Trigonal NaScSTe from first principles

The starting structure is that of YbTe (Fm-3m), with half of the Te replaced by S and Yb replaced by equal parts of Na and Sc in one ordered arrangement.

We optimised the atoms and lattice with plane-wave PBE in GPAW, keeping the symmetry. We then ran the hybrid HSE06 (VASP) and MS2 (VASP) on the result. For comparison we relaxed it with the machine-learned potential PET-OMAD-S.

Computing times, on virtual CPUs of a shared server
Method | k-points | One run
PBE (GPAW) | 9×9×9 | 4.3 min on 2 CPUs
MS2 (VASP) | 9×9×9 | not given
HSE06 (VASP) | 5×5×5 | not given
PET-OMAD-S | n/a | under 1 s on 1 CPU
One run is the wall time to compute the 4-atom cell from scratch, at fixed geometry with those k-points, plus any analysis of its bands, orbitals and charges, which differs between methods.

The HSE06 k-mesh misses a band edge, which was reached by a step of 0.12 eV along the PBE bands. Spin-orbit coupling is left out of the properties listed below, though the crystal holds Te. The formation energy's elemental references include the S8 molecule.

{"space_group": "R3m (No. 160, hexagonal axes)", "abc_angstrom": [3.975, 3.975, 21.449], "angles": [90, 90, 120], "sites": [["Na", "3a", 0, 0, 0.7399], ["S", "3a", 0, 0, 0.9887], ["Sc", "3a", 0, 0, 0.2607], ["Te", "3a", 0, 0, 0.5107]]}

Na has 3 S at 2.93 and 3 Te at 3.20 Å; Sc has 3 S at 2.64 and 3 Te at 2.91 Å.

Property | Method and value
Band gap (eV) | PBE gives 0.61, HSE06 gives 1.39, MS2 gives 0.88
Formation energy (eV/atom) | PBE gives −1.445, PET-OMAD-S gives −1.457
Volume per atom (Å³) | PBE gives 24.46, PET-OMAD-S gives 23.50
Bulk modulus (GPa) | PBE gives 41, PET-OMAD-S gives 43
Harmonic-mean electron mass (m_e) | PBE gives 0.680, MS2 gives 0.659
Harmonic-mean hole mass (m_e) | PBE gives 0.34, MS2 gives 0.37

In PBE the gap is indirect; the valence edge is mainly Te p; the conduction edge is mainly Sc d.

At 0 K, PBE finds no imaginary vibration at the zone centre.